Relaxed structures: Hf2ZrTi2S10

Sheets with different numbers of (001) layers were taken from layered Hf2ZrTi2S10, stacked as in the bulk. Indices refer to the conventional cell of the ordered crystal (C2/m). Each sheet stands free in vacuum, and its atoms and in-plane lattice relaxed.

Hf2ZrTi2S10 (C2/m), relaxed in rev-vdW-DF2 (VASP):
{"group": "C2/m", "cell": {"a": 30.625, "b": 3.542, "c": 5.748, "beta": 90.09}, "sites": [["Hf", "4i", 0.1986, 0.5, 0.9996], ["S", "4i", 0.0359, 0, 0.7459], ["S", "4i", 0.0691, 0.5, 0.2472], ["S", "4i", 0.1304, 0.5, 0.7552], ["S", "4i", 0.1639, 0, 0.2525], ["S", "4i", 0.2331, 0, 0.7447], ["Ti", "4i", 0.0996, 0, 0.0013], ["Zr", "2b", 0, 0.5, 0]]}

A sheet of Hf2ZrTi2S10 (C2/m), 1 layer, relaxed in r2SCAN+D3(BJ) (VASP):
15
Lattice="3.5606 0 0 -1.7803 15.3836 0 0 0 15.9351" pbc="T T F"
S 0 1.106 6.525
S 0 7.189 6.508
S 1.78 4.019 6.569
S 1.78 10.33 6.554
S 0 13.254 6.567
Hf 1.78 6.116 7.944
Zr 1.78 0 7.968
Ti 0 3.071 7.97
Hf 0 9.267 7.991
Ti 1.78 12.313 7.965
S 1.78 2.13 9.368
S 0 5.054 9.381
S 1.78 8.194 9.427
S 0 11.365 9.366
S 1.78 14.278 9.41

A sheet of Hf2ZrTi2S10 (C2/m), 1 layer, relaxed in rev-vdW-DF2 (VASP):
15
Lattice="3.5479 0 0 -1.7739 15.3217 0 0 0 15.9351" pbc="T T F"
S 0 1.1 6.511
S 0 7.161 6.491
S 1.774 10.294 6.536
S 1.774 3.995 6.556
S 0 13.202 6.554
Hf 1.774 6.088 7.945
Zr 1.774 0 7.968
Ti 0 3.054 7.971
Hf 0 9.233 7.99
Ti 1.774 12.267 7.964
S 1.774 2.12 9.381
S 0 5.028 9.399
S 1.774 8.161 9.444
S 0 11.326 9.379
S 1.774 14.221 9.424

A sheet of Hf2ZrTi2S10 (C2/m), 2 layers, relaxed in r2SCAN+D3(BJ) (VASP):
30
Lattice="3.5572 0 0 -1.7786 15.37 0 0 0 21.6829" pbc="T T F"
S 0 1.104 6.505
S 1.779 4.007 6.541
S 0 7.175 6.461
S 1.779 10.333 6.507
S 0 13.246 6.542
Zr 1.779 -0.001 7.943
Hf 1.779 6.11 7.903
Hf 0 9.259 7.931
Ti 1.779 12.305 7.944
Ti 0 3.07 7.953
S 1.779 2.129 9.346
S 0 5.056 9.349
S 0 11.344 9.33
S 1.779 8.193 9.37
S 1.779 14.261 9.389
S 0 1.1 12.294
S 0 7.169 12.313
S 1.779 10.305 12.334
S 0 13.233 12.337
S 1.779 4.017 12.352
Ti 0 3.057 13.739
Ti 1.779 12.291 13.73
Zr 0 15.362 13.739
Hf 1.779 6.102 13.751
Hf 0 9.251 13.78
S 1.779 2.115 15.141
S 0 11.354 15.142
S 0 5.029 15.176
S 1.779 8.186 15.222
S 1.779 14.258 15.178

A sheet of Hf2ZrTi2S10 (C2/m), 2 layers, relaxed in rev-vdW-DF2 (VASP):
30
Lattice="3.5457 0 0 -1.7729 15.3133 0 0 0 21.6829" pbc="T T F"
S 0 1.099 6.512
S 0 7.148 6.466
S 1.773 10.301 6.512
S 1.773 3.984 6.552
S 0 13.197 6.553
Hf 1.773 6.085 7.927
Zr 1.773 -0.001 7.963
Ti 0 3.057 7.98
Hf 0 9.229 7.953
Ti 1.773 12.265 7.971
S 1.773 2.117 9.387
S 0 5.033 9.395
S 1.773 8.162 9.413
S 0 11.307 9.373
S 1.773 14.211 9.43
S 0 1.094 12.253
S 1.773 3.997 12.31
S 0 7.143 12.27
S 1.773 10.272 12.288
S 0 13.188 12.296
Ti 0 3.04 13.712
Hf 1.773 6.075 13.73
Ti 1.773 12.248 13.703
Zr 0 15.305 13.72
Hf 0 9.22 13.756
S 1.773 2.108 15.13
S 0 11.321 15.131
S 0 5.004 15.171
S 1.773 8.157 15.216
S 1.773 14.206 15.171
